Computed properties of In2YAlN4 (P1)

This crystal was built from In2GaAlN4 (I-4; itself made from InAlN2 by substitution) by replacing Ga by Y, then rearranging the Y and In atoms into a pattern of space group P1.

Method
The geometry is from r2SCAN (VASP, 520 eV cutoff). Single-point runs followed with the hybrid HSEsol (VASP). Values from PBEsol (VASP) follow a separate relaxation.

Computing times, on virtual CPUs of a shared Intel Xeon server
Method | k-points | One run
r2SCAN (VASP) | 5×5×4 | not given
r2SCAN (GPAW) | 5×5×4 | 19 min on 8 CPUs
PBEsol (VASP) | 5×5×4 | not given
mBJ (VASP) | 5×5×4 | not given
HSEsol (VASP) | 3×3×2 | not given
One run is the wall time to compute the 16-atom cell from scratch, at fixed geometry with those k-points, plus any analysis of its bands, orbitals and charges, which differs between methods.

Structure
The crystal is triclinic (P1). Its primitive cell in fractional coordinates:
a, b, c = 5.968, 5.951, 6.985 Å; α, β, γ = 90.18°, 90.09°, 71.52°
N 0.3996 0.3748 0.2743
N 0.891 0.8799 0.7755
N 0.8933 0.8898 0.225
N 0.3817 0.3743 0.7168
N 0.9009 0.3366 0.9988
N 0.3952 0.8294 0.4978
N 0.8393 0.3798 0.5115
N 0.3467 0.8898 0.9982
Al 0.0084 0.0019 0.9989
Al 0.504 0.4858 0.5001
Y 0.007 0.4939 0.2593
Y 0.5067 0.4909 0.9923
In 0.5048 0.9931 0.7455
In 0.5083 0.9942 0.2502
In 0.0037 0.4938 0.7516
In 0.0053 0.9957 0.504

Properties
Method | Band gap (eV) | Formation energy (eV/atom) | Volume per atom (Å³) | Harmonic-mean electron mass (m_e)
r2SCAN | 1.36 | −0.854 | 14.71 | 0.186
HSEsol | 1.98 | n/a | n/a | n/a
PBEsol | 0.98 | −0.731 | 14.57 | 0.162

In r2SCAN the gap is nearly direct in this ordered cell; the valence edge is mainly N p; the conduction edge is mainly N s and In s.

Stability
At 0 K, the machine-learned potential PET-OMat-S+D3(BJ) finds no imaginary vibration at the zone centre. In r2SCAN another ordering, of space group Fmm2, lies 12 meV/atom lower.